Cubic BiTiO3 from first principles

This crystal was derived from BiRuO3 (R-3m; itself made from BiFeO3 by substitution) by replacing Ru by Ti.

How was it computed?
PBEsol: plane-wave DFT (GPAW), gave the structure
SevenNet-l3i5: machine-learned potential, relaxed for itself
r2SCAN+rVV10: meta-GGA DFT (VASP), relaxed for itself
LDA: plane-wave DFT (VASP), relaxed for itself

Computing times, on virtual CPUs of a shared server
Method | k-points | One run
PBEsol (GPAW) | 9×9×9 | 60 s on 2 CPUs
LDA (VASP) | 9×9×9 | not given
r2SCAN+rVV10 (VASP) | 9×9×9 | not given
SevenNet-l3i5 | n/a | under 1 s on 1 CPU
One run is the wall time to compute the 5-atom cell from scratch, at fixed geometry with those k-points, plus any analysis of its bands, orbitals and charges, which differs between methods.

A machine-learned potential finds that this structure, once disturbed, distorts and gains at least 50 meV per atom. The density of states is a broadened average over interpolated bands, and can be 20% or more from the value at the Fermi level itself.

What does the calculation predict?
Property | Method and value
Formation energy (eV/atom) | PBEsol gives −2.047, r2SCAN+rVV10 gives −2.237, LDA gives −2.382
Volume per atom (Å³) | PBEsol gives 12.09, SevenNet-l3i5 gives 12.32, r2SCAN+rVV10 gives 12.13, LDA gives 11.78
Bulk modulus (GPa) | SevenNet-l3i5 gives 165, LDA gives 207
Density of states at E_F (states/eV per atom) | PBEsol gives 0.48, r2SCAN+rVV10 gives 0.49, LDA gives 0.47
Shear modulus (GPa) | SevenNet-l3i5 gives 53, LDA gives 49
Debye temperature from elasticity (K) | SevenNet-l3i5 gives 368, LDA gives 352

It has no band gap in PBEsol, and the states at the Fermi level are mainly Ti d and Bi p.

What is known of its stability?
At 0 K, PBEsol finds it unstable, with imaginary vibration at the zone centre (down to 83i cm⁻¹).

Where are the atoms?
The crystal is cubic (Pm-3m). Its primitive cell in POSCAR format:
BiTiO3
1.0
2.7755 1.6024 2.2662
-2.7755 1.6024 2.2662
0 -3.2049 2.2662
O Ti Bi
3 1 1
Direct
0 0.5 0.5
0.5 0 0.5
0.5 0.5 0
0.5 0.5 0.5
0 0 0